Relaxed structures: CuAl7

One point defect at a time was put into CuAl7: Al vacancy (site 3 of 4); Cu vacancy; Al-on-Cu antisite. The perfect cell has 32 atoms. Its lattice was held, and the atoms relaxed.

CuAl7 (R-3m), relaxed in PBE (VASP):
{"group": "R-3m", "cell": {"a": 2.855, "c": 53.812}, "sites": [["Al", "3b", 0, 0, 0.5], ["Al", "6c", 0, 0, 0.1233], ["Al", "6c", 0, 0, 0.2529], ["Al", "6c", 0, 0, 0.3708], ["Cu", "3a", 0, 0, 0]]}

A neutral Al vacancy (site 3 of 4) in CuAl7 (R-3m), 32-atom cell, relaxed in PBE (VASP):
{"group": "R3m", "cell": {"a": 5.71, "c": 53.812}, "sites": [["Al", "3a", 0, 0, 0.253], ["Al", "3a", 0, 0, 0.3722], ["Al", "3a", 0, 0, 0.4999], ["Al", "3a", 0, 0, 0.6294], ["Al", "3a", 0, 0, 0.747], ["Al", "3a", 0, 0, 0.8755], ["Al", "9b", 0, 0.5, 0.8764], ["Al", "9b", 0.0003, 0.5001, 0.1231], ["Al", "9b", 0.0091, 0.5045, 0.748], ["Al", "9b", 0.1671, 0.3342, 0.9627], ["Al", "9b", 0.1672, 0.3343, 0.7044], ["Al", "9b", 0.1677, 0.3354, 0.586], ["Al", "9b", 0.1699, 0.3398, 0.8322], ["Cu", "3a", 0, 0, 0], ["Cu", "9b", 0.0024, 0.5012, 0.0004]]}

A neutral Cu vacancy in CuAl7 (R-3m), 32-atom cell, relaxed in PBE (VASP):
{"group": "R-3m", "cell": {"a": 5.71, "c": 53.812}, "sites": [["Al", "3b", 0, 0, 0.5], ["Al", "6c", 0, 0, 0.1232], ["Al", "6c", 0, 0, 0.2541], ["Al", "6c", 0, 0, 0.37], ["Al", "9d", 0, 0.5, 0.5], ["Al", "18h", 0.0003, 0.5002, 0.2532], ["Al", "18h", 0.0007, 0.5004, 0.8769], ["Al", "18h", 0.0067, 0.5034, 0.6303], ["Cu", "9e", 0, 0.5, 0]]}

A neutral Al-on-Cu antisite in CuAl7 (R-3m), 32-atom cell, relaxed in PBE (VASP):
{"group": "R-3m", "cell": {"a": 5.71, "c": 53.812}, "sites": [["Al", "3a", 0, 0, 0], ["Al", "3b", 0, 0, 0.5], ["Al", "6c", 0, 0, 0.1237], ["Al", "6c", 0, 0, 0.2517], ["Al", "6c", 0, 0, 0.3709], ["Al", "9d", 0, 0.5, 0.5], ["Al", "18h", 0.0004, 0.5002, 0.1239], ["Al", "18h", 0.0015, 0.5007, 0.2522], ["Al", "18h", 0.0062, 0.5031, 0.3725], ["Cu", "9e", 0, 0.5, 0]]}
